AsSeI (Pnma)

AsSeI was derived from SbSeI (Pnma) by replacing Sb by As.

Structure relaxed by r2SCAN+D3(BJ) in the program VASP. Also run on that structure: G0W0@PBE (VASP). Relaxed separately: rev-vdW-DF2 (VASP) and the machine-learned potential MACE-MPA-0+D3(BJ).

Computing times, on virtual CPUs of a shared Intel Xeon server
Method | k-points | One run
r2SCAN+D3(BJ) (VASP) | 6×3×3 | not given
r2SCAN+D3(BJ) (GPAW) | 6×3×3 | 4.1 min on 4 CPUs
rev-vdW-DF2 (VASP) | 6×3×3 | not given
GLLB-SC (GPAW) | 6×3×3 | 2.3 min on 2 CPUs
HSE06@PBE (GPAW) | 3×1×2 | 41 s on 2 CPUs
G0W0@PBE (VASP) | 3×1×1 | not given
MACE-MPA-0+D3(BJ) | n/a | under 1 s on 1 CPU
One run is the wall time to compute the 12-atom cell from scratch, at fixed geometry with those k-points, plus any analysis of its bands, orbitals and charges, which differs between methods.

The G0W0@PBE k-mesh misses a band edge, which was reached by a step of 0.53 eV along the r2SCAN+D3(BJ) bands. Spin-orbit coupling is left out of the properties listed below, though the crystal holds I. The formation energy's elemental references include the I2 molecule.

{"space_group": "Pnma (No. 62)", "abc_angstrom": [8.68, 3.925, 10.234], "angles": [90, 90, 90], "sites": [["Se", "4c", 0.1628, 0.75, 0.0366], ["As", "4c", 0.0947, 0.25, 0.8726], ["I", "4c", 0.0216, 0.25, 0.3218]]}

As has 2 I at 2.97 and 3 Se at 2.42 to 2.65 Å.

At 0 K, MACE-MPA-0+D3(BJ) finds almost no stiffness against one strain.

Property | r2SCAN+D3(BJ) | G0W0@PBE | rev-vdW-DF2 | MACE-MPA-0+D3(BJ)
Band gap (eV) | 1.33 | 1.82 | 0.97 | n/a
Formation energy (eV/atom) | −0.293 | n/a | −0.323 | −0.324
Volume per atom (Å³) | 29.06 | n/a | 28.75 | 30.32
Harmonic-mean electron mass (m_e) | 0.250 | n/a | 0.227 | n/a
Harmonic-mean hole mass (m_e) | n/a | n/a | 0.54 | n/a

In r2SCAN+D3(BJ) the gap is indirect; the valence edge is mainly I p and Se p; the conduction edge is mainly As p.